ZrAgCu (I4mm)

The starting structure is a calculated one from the Alexandria database (agm003158628).

How was it computed?
Our DFT code relaxed the cell in r2SCAN, with our DFT code's soft PAW datasets, plane waves to 500 eV, Gaussian smearing of 0.1 eV. A copy was also relaxed with PBEsol (our DFT code).

Computing times, on virtual CPUs of a shared AMD EPYC server
Method | k-points | One run
r2SCAN (our DFT code) | 11×11×11 | 44 s on 1 CPU
r2SCAN (VASP) | 11×11×11 | not given
PBEsol (our DFT code) | 11×11×11 | 27 s on 1 CPU
r2SCAN (our DFT code, second run) | 11×11×11 | 26 s on 1 CPU
sX-LDA (VASP) | 10×10×10 | not given
HSE06 (our DFT code) | 9×9×9 | 39 s on 4 CPUs
One run is the wall time to compute the 3-atom cell from scratch, at fixed geometry with those k-points, plus any analysis of its bands, orbitals and charges, which differs between methods. sX-LDA (VASP) takes its exact exchange from every second k-point along each axis.

The plasma energy is the unscreened one, from the bands' slopes on the Fermi surface, which was sampled on a fine grid of its own, and not on the k-mesh. It is not the plasmon's energy, which is shifted by transitions between bands. Among metals that have been measured, Drude fits to optical data mostly come within 10% of such values for simple and noble metals. They are up to about 40% lower for transition metals and their compounds, and lower still for strongly correlated ones. The mean over directions is a root mean square, and can be far from the value in any one direction: here the values in the basal plane and along c differ by a factor of up to 1.7. The product ρλ of resistivity and mean free path follows from the Fermi surface alone, which was sampled on a fine grid of its own, and not on the k-mesh. It assumes one mean free path λ for all electrons, and gives neither ρ nor λ by itself. The smaller it is, the less resistivity a thin film's or wire's surfaces add. As a guide to real films it is rough: among metals that have been measured, fits to resistivity against thickness match it for some, and are larger for most, at times tenfold. The mean over directions is a harmonic one, and can be far from the value in any one direction: here the values in the basal plane and along c differ by a factor of up to 3.5.

Where are the atoms?
The crystal is tetragonal (I4mm). Its primitive cell in extended XYZ format, in Å:
3
Lattice="-3.3983 0 0 0 3.3983 0 1.6992 -1.6992 -4.4353" pbc="T T T"
Cu -1.699 1.699 -1.476
Zr 0 0 -0.002
Ag 0 0 -2.791

What does the calculation predict?
Formation energy (eV/atom): r2SCAN gives −0.049, PBEsol gives −0.087
Volume per atom (Å³): r2SCAN gives 17.07, PBEsol gives 16.64
Drude plasma energy (mean over directions), in eV: r2SCAN gives 2.62, PBEsol gives 2.69
Resistivity times mean free path, ρλ (mean over directions), in 10⁻¹⁶ Ω m²: r2SCAN gives 23.9, PBEsol gives 22.9

It has no band gap in r2SCAN, and the states at the Fermi level are mainly Zr d. It has none in sX-LDA either. The force field EAM has no result, as it relaxes the crystal to another structure.

What is known of its stability?
At 0 K, r2SCAN finds no imaginary vibration at the zone centre, though PBEsol finds an imaginary vibration in a supercell of 192 atoms, which may only come from too few k-points.